Relaxed structures: TlPF6

In TlPF6, one Tl atom in 4 was replaced by K or Pb. All runs used one cell of 32 atoms, in which the atoms and the lattice relaxed.

TlPF6 (R-3m), relaxed in PBEsol (Quantum ESPRESSO):
{"group": "R-3m", "cell": {"a": 5.385, "c": 14.587}, "sites": [["F", "18h", 0.0476, 0.5238, 0.6021], ["P", "3a", 0, 0, 0], ["Tl", "3b", 0, 0, 0.5]]}

K substituting for Tl in TlPF6 (R-3m), 1 in 4, relaxed in PBEsol (Quantum ESPRESSO):
{"group": "R-3m", "cell": {"a": 10.706, "c": 14.525}, "sites": [["F", "18h", 0.0718, 0.1437, 0.0648], ["F", "18h", 0.0963, 0.1927, 0.2657], ["F", "36i", 0.0216, 0.2582, 0.3968], ["K", "3b", 0, 0, 0.5], ["P", "3a", 0, 0, 0], ["P", "9e", 0, 0.5, 0], ["Tl", "9d", 0, 0.5, 0.5]]}

Pb substituting for Tl in TlPF6 (R-3m), 1 in 4, spin-polarized, relaxed in PBEsol (Quantum ESPRESSO):
{"group": "R-3m", "cell": {"a": 10.866, "c": 14.306}, "sites": [["F", "18h", 0.0708, 0.1417, 0.0657], ["F", "18h", 0.0965, 0.193, 0.2669], ["F", "36i", 0.0245, 0.2619, 0.3991], ["P", "3a", 0, 0, 0], ["P", "9e", 0, 0.5, 0], ["Pb", "3b", 0, 0, 0.5], ["Tl", "9d", 0, 0.5, 0.5]]}
